Relaxed structures: GaAl2N3

Films of GaAl2N3 with (11-20) faces were cut to different thicknesses. Each has the bulk's composition, and bare surfaces. Indices refer to the conventional cell of the ordered crystal (P-3m1). On the cubic axes of the simpler crystal in which Al and Ga aren't told apart, (11-20) is of the type {110}. The in-plane lattice was held at the bulk's, and all atoms relaxed.

The (11-20) surface of GaAl2N3 (P-3m1), 4.4 Å film, relaxed in r2SCAN (VASP):
18
Lattice="7.1021 0 0 0 5.0167 0 0 0 15.9024" pbc="T T F"
N 2.291 0.774 6.549
Ga 3.551 2.508 6.48
N 4.811 4.243 6.549
Al 5.955 0.907 6.617
N 0 2.508 6.561
Al 1.147 4.109 6.617
N 0 0 7.951
Ga 3.551 0 7.951
Al 1.181 1.65 7.951
N 4.792 1.728 7.951
N 2.31 3.288 7.951
Al 5.921 3.367 7.951
Al 5.955 0.907 9.285
N 0 2.508 9.341
Al 1.147 4.109 9.285
N 2.291 0.774 9.354
Ga 3.551 2.508 9.423
N 4.811 4.243 9.354

The (11-20) surface of GaAl2N3 (P-3m1), 4.4 Å film, relaxed in PBEsol (VASP):
18
Lattice="7.1206 0 0 0 5.0284 0 0 0 15.9024" pbc="T T F"
N 2.3 0.777 6.545
Ga 3.56 2.514 6.479
N 4.82 4.251 6.545
Al 5.968 0.907 6.605
N 0 2.514 6.554
Al 1.153 4.121 6.605
N 0 0 7.951
Ga 3.56 0 7.951
Al 1.183 1.653 7.951
N 4.802 1.734 7.951
N 2.318 3.295 7.951
Al 5.938 3.376 7.951
Al 5.968 0.907 9.298
N 0 2.514 9.349
Al 1.153 4.121 9.298
N 2.3 0.777 9.357
Ga 3.56 2.514 9.423
N 4.82 4.251 9.357

The (11-20) surface of GaAl2N3 (P-3m1), 5.8 Å film, relaxed in r2SCAN (VASP):
24
Lattice="7.1021 0 0 0 5.0167 0 0 0 17.3536" pbc="T T F"
N 2.294 0.786 6.529
N 4.809 4.23 6.529
N 0 2.508 6.572
Ga 3.551 2.508 6.551
Al 5.956 0.888 6.692
Al 1.146 4.129 6.692
Ga 3.551 0 7.784
Al 1.18 1.659 7.804
Al 5.922 3.358 7.804
N 0 0 7.917
N 4.781 1.718 7.907
N 2.322 3.298 7.907
N 2.322 0.79 9.447
N 0 2.508 9.436
N 4.781 4.227 9.447
Al 5.922 0.85 9.55
Al 1.18 4.167 9.55
Ga 3.551 2.508 9.57
Al 1.146 1.62 10.662
Al 5.956 3.396 10.662
N 0 0 10.782
Ga 3.551 0 10.802
N 4.809 1.722 10.825
N 2.294 3.295 10.825

The (11-20) surface of GaAl2N3 (P-3m1), 5.8 Å film, relaxed in PBEsol (VASP):
24
Lattice="7.1206 0 0 0 5.0284 0 0 0 17.3536" pbc="T T F"
N 2.302 0.793 6.527
N 4.819 4.235 6.527
N 0 2.514 6.566
Ga 3.56 2.514 6.556
Al 5.972 0.889 6.678
Al 1.149 4.14 6.678
Ga 3.56 0 7.777
Al 1.184 1.664 7.813
Al 5.937 3.364 7.813
N 0 0 7.921
N 4.791 1.718 7.907
N 2.329 3.31 7.907
N 2.329 0.796 9.446
N 0 2.514 9.432
N 4.791 4.233 9.446
Al 5.937 0.85 9.541
Al 1.184 4.178 9.541
Ga 3.56 2.514 9.577
Al 1.149 1.625 10.676
Al 5.972 3.403 10.676
N 0 0 10.787
Ga 3.56 0 10.798
N 4.819 1.721 10.826
N 2.302 3.307 10.826

The (11-20) surface of GaAl2N3 (P-3m1), 7.3 Å film, relaxed in r2SCAN (VASP):
30
Lattice="7.1021 0 0 0 5.0167 0 0 0 18.8048" pbc="T T F"
N 2.292 0.796 6.546
Ga 3.551 2.508 6.507
N 4.81 4.221 6.546
N 0 2.508 6.587
Al 5.965 0.894 6.662
Al 1.137 4.123 6.662
Ga 3.551 0 7.84
N 0 0 7.944
Al 1.178 1.664 7.892
N 4.788 1.703 7.927
N 2.314 3.314 7.927
Al 5.924 3.353 7.892
N 2.302 0.824 9.402
Al 5.933 0.845 9.402
N 0 2.508 9.402
Ga 3.551 2.508 9.402
Al 1.169 4.172 9.402
N 4.8 4.193 9.402
N 0 0 10.861
Al 1.178 1.664 10.913
N 4.788 1.703 10.878
N 2.314 3.314 10.878
Al 5.924 3.353 10.913
Ga 3.551 0 10.964
Al 5.965 0.894 12.142
Al 1.137 4.123 12.142
N 0 2.508 12.218
N 2.292 0.796 12.259
Ga 3.551 2.508 12.298
N 4.81 4.221 12.259

The (11-20) surface of GaAl2N3 (P-3m1), 7.3 Å film, relaxed in PBEsol (VASP):
30
Lattice="7.1206 0 0 0 5.0284 0 0 0 18.8048" pbc="T T F"
N 2.302 0.801 6.544
Ga 3.56 2.514 6.507
N 4.818 4.227 6.544
Al 5.978 0.894 6.648
N 0 2.514 6.578
Al 1.143 4.134 6.648
Ga 3.56 0 7.836
N 0 0 7.943
Al 1.18 1.668 7.892
N 4.798 1.707 7.925
N 2.322 3.322 7.925
Al 5.94 3.361 7.892
N 2.31 0.827 9.402
Al 5.945 0.845 9.402
N 0 2.514 9.402
Ga 3.56 2.514 9.402
Al 1.175 4.183 9.402
N 4.811 4.201 9.402
N 0 0 10.862
Al 1.18 1.668 10.913
N 4.798 1.707 10.879
N 2.322 3.322 10.879
Al 5.94 3.361 10.913
Ga 3.56 0 10.969
Al 5.978 0.894 12.157
N 0 2.514 12.227
Al 1.143 4.134 12.157
N 2.302 0.801 12.261
Ga 3.56 2.514 12.298
N 4.818 4.227 12.261

The (11-20) surface of GaAl2N3 (P-3m1), 8.7 Å film, relaxed in r2SCAN (VASP):
36
Lattice="7.1021 0 0 0 5.0167 0 0 0 20.256" pbc="T T F"
N 2.286 0.795 6.535
Ga 3.551 2.508 6.517
N 4.816 4.222 6.535
N 0 2.508 6.593
Al 5.966 0.894 6.679
Al 1.136 4.123 6.679
Ga 3.551 0 7.789
N 0 0 7.94
Al 1.182 1.663 7.864
N 4.778 1.704 7.913
N 2.324 3.313 7.913
Al 5.92 3.354 7.864
N 2.301 0.826 9.419
N 0 2.508 9.424
N 4.801 4.191 9.419
Al 5.939 0.838 9.466
Ga 3.551 2.508 9.452
Al 1.163 4.179 9.466
N 0 0 10.832
Ga 3.551 0 10.804
Al 1.163 1.671 10.79
N 4.801 1.683 10.837
N 2.301 3.334 10.837
Al 5.939 3.346 10.79
N 2.324 0.804 12.342
N 0 2.508 12.316
N 4.778 4.212 12.342
Al 5.92 0.845 12.392
Al 1.182 4.171 12.392
Ga 3.551 2.508 12.467
Al 1.136 1.615 13.577
Al 5.966 3.402 13.577
N 0 0 13.663
Ga 3.551 0 13.739
N 4.816 1.714 13.721
N 2.286 3.303 13.721

The (11-20) surface of GaAl2N3 (P-3m1), 8.7 Å film, relaxed in PBEsol (VASP):
36
Lattice="7.1206 0 0 0 5.0284 0 0 0 20.256" pbc="T T F"
N 2.295 0.801 6.533
Ga 3.56 2.514 6.52
N 4.826 4.227 6.533
N 0 2.514 6.584
Al 5.981 0.894 6.663
Al 1.14 4.135 6.663
Ga 3.56 0 7.782
N 0 0 7.939
Al 1.185 1.668 7.867
N 4.788 1.706 7.912
N 2.332 3.322 7.912
Al 5.936 3.36 7.867
N 2.309 0.829 9.42
N 0 2.514 9.42
N 4.812 4.199 9.42
Al 5.953 0.839 9.459
Ga 3.56 2.514 9.455
Al 1.168 4.189 9.459
N 0 0 10.836
Ga 3.56 0 10.801
Al 1.168 1.675 10.797
N 4.812 1.685 10.836
N 2.309 3.343 10.836
Al 5.953 3.354 10.797
N 2.332 0.808 12.344
N 0 2.514 12.317
N 4.788 4.22 12.344
Al 5.936 0.846 12.389
Al 1.185 4.182 12.389
Ga 3.56 2.514 12.474
Al 1.14 1.62 13.593
Al 5.981 3.408 13.593
N 0 0 13.672
Ga 3.56 0 13.736
N 4.826 1.713 13.723
N 2.295 3.315 13.723
